MgZn4Se5 (I4/mmm)

This crystal was built from PbZn4Te5 (I4/mmm; itself made from PbSn4Te5 by substitution) by replacing Te by Se, then replacing Pb by Mg.

Method
Structure relaxed by r2SCAN in the program VASP. Relaxed separately: PBEsol (VASP) and the machine-learned potential PET-OMat-S.

Computing times, on virtual CPUs of a shared Intel Xeon server
Method | k-points | One run
r2SCAN (VASP) | 8×8×8 | 2.4 min on 6 CPUs
PBEsol (VASP) | 8×8×8 | 3.7 min on 1 CPU
HSE06 (VASP) | 8×8×8 | 81 min on 16 CPUs
PET-OMat-S | n/a | under 1 s on 1 CPU
One run is the wall time to compute the 10-atom cell from scratch, at fixed geometry with those k-points, plus any analysis of its bands, orbitals and charges, which differs between methods. HSE06 (VASP) takes its exact exchange from every second k-point along each axis.

A machine-learned potential finds that this structure, once disturbed, distorts and gains at least 148 meV per atom. The density of states is a broadened average over interpolated bands, and can be 20% or more from the value at the Fermi level itself.

Structure
{"space_group": "I4/mmm (No. 139)", "abc_angstrom": [3.782, 3.782, 26.739], "angles": [90, 90, 90], "sites": [["Zn", "4e", 0, 0, 0.3984], ["Zn", "4e", 0, 0, 0.2003], ["Se", "4e", 0, 0, 0.1022], ["Se", "2b", 0, 0, 0.5], ["Se", "4e", 0, 0, 0.2993], ["Mg", "2a", 0, 0, 0]]}

Properties
Property | r2SCAN | PBEsol | PET-OMat-S
Formation energy (eV/atom) | −0.706 | −0.569 | −0.562
Volume per atom (Å³) | 19.12 | 18.73 | 19.75
Density of states at E_F (states/eV per atom) | 0.20 | 0.26 | n/a

It has no band gap in r2SCAN, and the states at the Fermi level are mainly Se p.

Stability
At 0 K, PET-OMat-S finds it unstable, with imaginary vibration at the zone centre (down to 56i cm⁻¹).